Relaxed structures: HfZr2TiSi4

One point defect at a time was put into HfZr2TiSi4: Si vacancy (site 1 of 4); Hf vacancy; Si interstitial. The perfect cell has 32 atoms. Its lattice was held, and the atoms relaxed.

HfZr2TiSi4 (Pm), relaxed in r2SCAN+D3(BJ)-ATM:
{"group": "Pm", "cell": {"a": 5.208, "b": 3.736, "c": 6.837, "beta": 90.7}, "sites": [["Hf", "1a", 0.6253, 0, 0.3257], ["Si", "1a", 0.1464, 0, 0.467], ["Si", "1a", 0.3613, 0, 0.9468], ["Si", "1b", 0.633, 0.5, 0.0402], ["Si", "1b", 0.8604, 0.5, 0.5445], ["Ti", "1b", 0.3762, 0.5, 0.6754], ["Zr", "1a", 0.8714, 0, 0.8235], ["Zr", "1b", 0.126, 0.5, 0.1769]]}

A neutral Si vacancy (site 1 of 4) in HfZr2TiSi4 (Pm), 32-atom cell, relaxed in r2SCAN:
31
Lattice="-5.183 0 -6.8334 5.2654 0 -6.8964 -5.2242 -7.4956 0.0315" pbc="T T T"
Zr -4.49 -5.622 -12.505
Hf -1.869 -3.748 -11.474
Si -4.394 -7.48 -10.502
Si -4.394 -3.763 -10.502
Si -5.898 -5.622 -9.984
Si -0.642 -1.88 -10.004
Ti -3.195 -1.895 -9.079
Ti 2.029 -1.853 -9.11
Ti -3.307 -5.622 -9.013
Zr -5.846 -7.486 -8.058
Zr -5.846 -3.757 -8.058
Zr -0.639 -3.774 -8.108
Si -3.303 -3.741 -7.189
Si 1.937 -3.746 -7.245
Si -3.288 -0.001 -7.213
Si 1.922 -0.007 -7.221
Si -1.889 -5.622 -6.606
Si -1.858 -1.872 -6.582
Si 3.366 -1.876 -6.613
Si -7.083 -5.622 -6.508
Zr -4.536 -5.622 -5.599
Zr -4.516 -1.866 -5.615
Zr 0.708 -1.881 -5.646
Hf 3.29 -0.007 -4.656
Hf -1.934 -3.741 -4.625
Hf -1.911 0 -4.61
Si -4.482 -7.454 -3.601
Si -4.482 -3.789 -3.601
Si -0.683 -1.868 -3.14
Ti -3.191 -5.622 -2.203
Zr -5.904 -7.469 -1.212

A neutral Si vacancy (site 1 of 4) in HfZr2TiSi4 (Pm), 32-atom cell, relaxed in PBE:
31
Lattice="-5.2002 0 -6.8549 5.2759 0 -6.9128 -5.238 -7.5223 0.0289" pbc="T T T"
Zr -4.507 -5.642 -12.54
Hf -1.877 -3.769 -11.506
Si -4.406 -7.509 -10.534
Si -4.406 -3.775 -10.534
Si -5.923 -5.642 -10.01
Si -0.655 -1.89 -10.029
Ti -3.208 -1.898 -9.106
Ti 2.03 -1.863 -9.135
Ti -3.311 -5.642 -9.045
Zr -5.867 -7.515 -8.083
Zr -5.867 -3.769 -8.083
Zr -0.645 -3.789 -8.13
Si 1.93 -3.759 -7.266
Si -3.32 -3.754 -7.216
Si -3.308 -0.002 -7.237
Si 1.918 -0.007 -7.245
Si -1.891 -5.642 -6.622
Si -1.86 -1.878 -6.599
Si 3.378 -1.883 -6.628
Si -7.101 -5.642 -6.536
Zr 0.708 -1.886 -5.66
Zr -4.55 -5.642 -5.622
Zr -4.53 -1.875 -5.631
Hf 3.296 -0.007 -4.667
Hf -7.152 -7.515 -4.593
Hf -1.942 -3.754 -4.638
Si -4.496 -7.47 -3.614
Si -4.496 -3.813 -3.614
Si -0.692 -1.871 -3.145
Ti -3.205 -5.642 -2.21
Zr -5.921 -7.494 -1.217

A neutral Si vacancy (site 1 of 4) in HfZr2TiSi4 (Pm), 32-atom cell, relaxed in r2SCAN+D3(BJ)-ATM:
31
Lattice="-5.1658 0 -6.8052 5.2496 0 -6.8692 -5.2077 -7.4712 0.032" pbc="T T T"
Zr -4.475 -5.603 -12.455
Hf -1.862 -3.74 -11.425
Si -4.379 -7.457 -10.459
Si -4.379 -3.75 -10.459
Si -0.638 -1.875 -9.964
Si -5.877 -5.603 -9.942
Ti 2.025 -1.848 -9.075
Ti -3.29 -5.603 -8.98
Ti -3.183 -1.888 -9.042
Zr -0.637 -3.766 -8.078
Zr -5.827 -7.463 -8.023
Zr -5.827 -3.744 -8.023
Si -3.291 -3.729 -7.161
Si 1.93 -3.734 -7.216
Si -3.277 -0.002 -7.184
Si 1.916 -0.006 -7.193
Si -1.884 -5.603 -6.578
Si -1.852 -1.866 -6.555
Si 3.356 -1.869 -6.587
Si -7.061 -5.603 -6.483
Zr -4.522 -5.603 -5.575
Zr -4.501 -1.861 -5.592
Zr 0.706 -1.875 -5.624
Hf -7.111 -7.467 -4.556
Hf -1.928 -3.728 -4.605
Hf 3.28 -0.007 -4.637
Si -4.467 -7.429 -3.585
Si -4.467 -3.778 -3.585
Si -0.679 -1.861 -3.126
Ti -3.181 -5.603 -2.195
Zr -5.886 -7.441 -1.208

A neutral Hf vacancy in HfZr2TiSi4 (Pm), 32-atom cell, relaxed in r2SCAN:
31
Lattice="-5.183 0 -6.8334 5.2654 0 -6.8964 -5.2242 -7.4956 0.0315" pbc="T T T"
Zr -4.5 -5.622 -12.484
Hf -1.888 -3.731 -11.487
Si -4.405 -3.732 -10.484
Si 0.878 0 -10.534
Si -5.887 -5.631 -9.956
Si -0.663 -1.864 -9.988
Ti -3.202 -1.858 -9.078
Ti 1.997 -1.875 -9.069
Ti -3.227 -5.621 -9.038
Zr -0.604 -3.752 -8.088
Zr -5.828 -3.743 -8.056
Zr -0.611 0 -8.091
Si 1.958 -3.77 -7.232
Si -3.266 -3.725 -7.2
Si -3.287 0 -7.186
Si 1.935 0 -7.233
Si -1.875 -5.624 -6.587
Si 3.349 -1.871 -6.619
Si -7.111 -5.668 -6.474
Si -1.887 -1.827 -6.505
Zr 0.703 -1.887 -5.66
Zr -4.522 -5.608 -5.628
Zr -4.541 -1.873 -5.619
Hf -1.93 -3.765 -4.622
Hf 3.294 0 -4.634
Si 0.76 0 -3.692
Si -4.446 -3.764 -3.619
Si -5.985 -5.68 -3.183
Si -0.761 -1.816 -3.214
Ti -3.243 -5.638 -2.214
Zr -0.647 0 -1.206

A neutral Hf vacancy in HfZr2TiSi4 (Pm), 32-atom cell, relaxed in PBE:
31
Lattice="-5.2002 0 -6.8549 5.2759 0 -6.9128 -5.238 -7.5223 0.0289" pbc="T T T"
Zr -4.518 -5.64 -12.52
Hf -1.9 -3.743 -11.519
Si 0.905 0 -10.572
Si -4.423 -3.741 -10.513
Si -5.909 -5.655 -9.986
Si -0.671 -1.867 -10.015
Ti -3.242 -5.637 -9.063
Ti -3.215 -1.863 -9.103
Ti 1.996 -1.885 -9.092
Zr -5.852 -3.757 -8.083
Zr -0.614 -3.765 -8.112
Zr -0.619 0 -8.114
Si 1.953 -3.787 -7.253
Si 1.93 0 -7.256
Si -3.285 -3.736 -7.224
Si -3.306 0 -7.205
Si -1.877 -5.643 -6.608
Si 3.361 -1.879 -6.637
Si -7.126 -5.695 -6.485
Si -1.888 -1.827 -6.514
Zr 0.705 -1.894 -5.675
Zr -4.533 -5.628 -5.646
Zr -4.555 -1.882 -5.636
Hf 3.304 0 -4.65
Hf -1.938 -3.779 -4.635
Si 0.764 0 -3.702
Si -4.46 -3.781 -3.629
Si -6.018 -5.709 -3.199
Si -0.78 -1.813 -3.228
Ti -3.253 -5.66 -2.219
Zr -0.649 0 -1.21

A neutral Hf vacancy in HfZr2TiSi4 (Pm), 32-atom cell, relaxed in r2SCAN+D3(BJ)-ATM:
31
Lattice="-5.1658 0 -6.8052 5.2496 0 -6.8692 -5.2077 -7.4712 0.032" pbc="T T T"
Zr -4.484 -5.604 -12.433
Hf -1.882 -3.718 -11.438
Si 0.884 0 -10.493
Si -4.392 -3.718 -10.439
Si -5.865 -5.614 -9.915
Si -0.657 -1.857 -9.947
Ti -3.215 -5.602 -9.003
Ti -3.191 -1.851 -9.041
Ti 1.993 -1.87 -9.035
Zr -0.602 -3.74 -8.054
Zr -0.609 0 -8.057
Zr -5.81 -3.731 -8.022
Si 1.953 -3.759 -7.203
Si -3.255 -3.712 -7.171
Si -3.276 0 -7.155
Si 1.931 0 -7.206
Si -1.868 -5.606 -6.561
Si 3.339 -1.865 -6.593
Si -1.88 -1.819 -6.475
Si -7.087 -5.652 -6.443
Zr -4.506 -5.59 -5.606
Zr -4.526 -1.867 -5.596
Zr 0.702 -1.881 -5.638
Hf -1.924 -3.754 -4.601
Hf 3.285 0 -4.616
Si 0.757 0 -3.678
Si -4.434 -3.753 -3.602
Si -5.97 -5.665 -3.172
Si -0.763 -1.806 -3.204
Ti -3.233 -5.621 -2.204
Zr -0.644 0 -1.201

A neutral Si interstitial in HfZr2TiSi4 (Pm), 32-atom cell, relaxed in r2SCAN:
33
Lattice="-5.183 0 -6.8334 5.2654 0 -6.8964 -5.2242 -7.4956 0.0315" pbc="T T T"
Zr -4.514 -5.62 -12.475
Hf -1.92 -3.741 -11.476
Si -4.418 -7.464 -10.542
Si -4.384 -3.802 -10.427
Si -5.915 -5.587 -9.99
Si -0.683 -1.874 -10.014
Ti -3.21 -5.643 -9.064
Ti -3.203 -1.874 -9.051
Zr -5.946 -7.364 -8.086
Zr -0.721 -3.879 -8.117
Zr -5.886 -3.75 -8.027
Si 0.701 -1.874 -7.817
Si -8.557 -7.489 -7.153
Si -3.294 -7.464 -7.197
Si -3.333 -3.755 -7.185
Si 1.93 -3.779 -7.228
Si -1.894 -1.874 -6.585
Si 3.314 -1.874 -6.602
Si -7.124 -5.623 -6.495
Si -1.9 -5.621 -6.526
Zr -4.555 -5.623 -5.61
Zr -4.563 -1.874 -5.624
Zr 0.669 -1.874 -5.393
Hf -1.917 -3.727 -4.632
Hf -1.917 -0.02 -4.632
Hf 3.263 -0.007 -4.642
Si -4.459 -3.779 -3.677
Si -4.425 -7.442 -3.562
Si -5.956 -5.656 -3.125
Si -0.597 -1.874 -3.087
Ti -3.031 -1.874 -2.573
Ti -3.251 -5.6 -2.199
Zr -5.927 -7.493 -1.162

A neutral Si interstitial in HfZr2TiSi4 (Pm), 32-atom cell, relaxed in PBE:
33
Lattice="-5.2002 0 -6.8549 5.2759 0 -6.9128 -5.238 -7.5223 0.0289" pbc="T T T"
Zr -4.531 -5.638 -12.512
Hf -1.927 -3.753 -11.507
Si -4.429 -7.49 -10.571
Si -4.392 -3.814 -10.46
Si -5.944 -5.6 -10.024
Si -0.702 -1.881 -10.03
Ti -3.224 -5.666 -9.09
Ti -3.217 -1.881 -9.075
Zr -5.968 -7.365 -8.109
Zr -0.73 -3.919 -8.138
Zr -5.906 -3.763 -8.051
Si 0.66 -1.881 -7.856
Si 1.925 -3.785 -7.253
Si -8.59 -7.514 -7.179
Si -3.313 -7.498 -7.224
Si -3.352 -3.769 -7.208
Si -1.888 -1.881 -6.614
Si 3.337 -1.881 -6.612
Si -7.144 -5.636 -6.51
Si -1.906 -5.648 -6.539
Zr -4.568 -5.645 -5.628
Zr -4.573 -1.881 -5.635
Zr 0.671 -1.881 -5.413
Hf 3.274 -0.008 -4.652
Hf -1.923 -3.735 -4.649
Hf -1.923 -0.026 -4.649
Si -4.466 -3.794 -3.687
Si -4.43 -7.47 -3.576
Si -5.982 -5.683 -3.14
Si -0.6 -1.881 -3.095
Ti -3.033 -1.881 -2.574
Ti -3.262 -5.618 -2.206
Zr -5.944 -7.52 -1.167

A neutral Si interstitial in HfZr2TiSi4 (Pm), 32-atom cell, relaxed in r2SCAN+D3(BJ)-ATM:
33
Lattice="-5.1658 0 -6.8052 5.2496 0 -6.8692 -5.2077 -7.4712 0.032" pbc="T T T"
Zr -4.499 -5.601 -12.425
Hf -1.912 -3.728 -11.428
Si -4.402 -7.44 -10.497
Si -4.367 -3.789 -10.383
Si -0.679 -1.868 -9.972
Si -5.895 -5.569 -9.95
Ti -3.198 -5.625 -9.027
Ti -3.191 -1.868 -9.014
Zr -5.927 -7.336 -8.051
Zr -0.719 -3.871 -8.083
Zr -5.867 -3.738 -7.993
Si 0.692 -1.868 -7.79
Si -3.285 -7.442 -7.169
Si 1.923 -3.765 -7.201
Si -3.322 -3.743 -7.156
Si -8.529 -7.464 -7.124
Si -1.884 -1.868 -6.56
Si 3.304 -1.868 -6.577
Si -7.103 -5.603 -6.468
Si -1.895 -5.604 -6.5
Zr -4.54 -5.606 -5.587
Zr -4.547 -1.868 -5.601
Zr 0.669 -1.868 -5.372
Hf -1.911 -3.715 -4.613
Hf -1.911 -0.021 -4.613
Hf 3.253 -0.008 -4.623
Si -4.444 -3.767 -3.66
Si -4.409 -7.417 -3.546
Si -5.937 -5.638 -3.113
Si -0.593 -1.868 -3.074
Ti -3.018 -1.868 -2.559
Ti -3.24 -5.581 -2.19
Zr -5.909 -7.469 -1.156
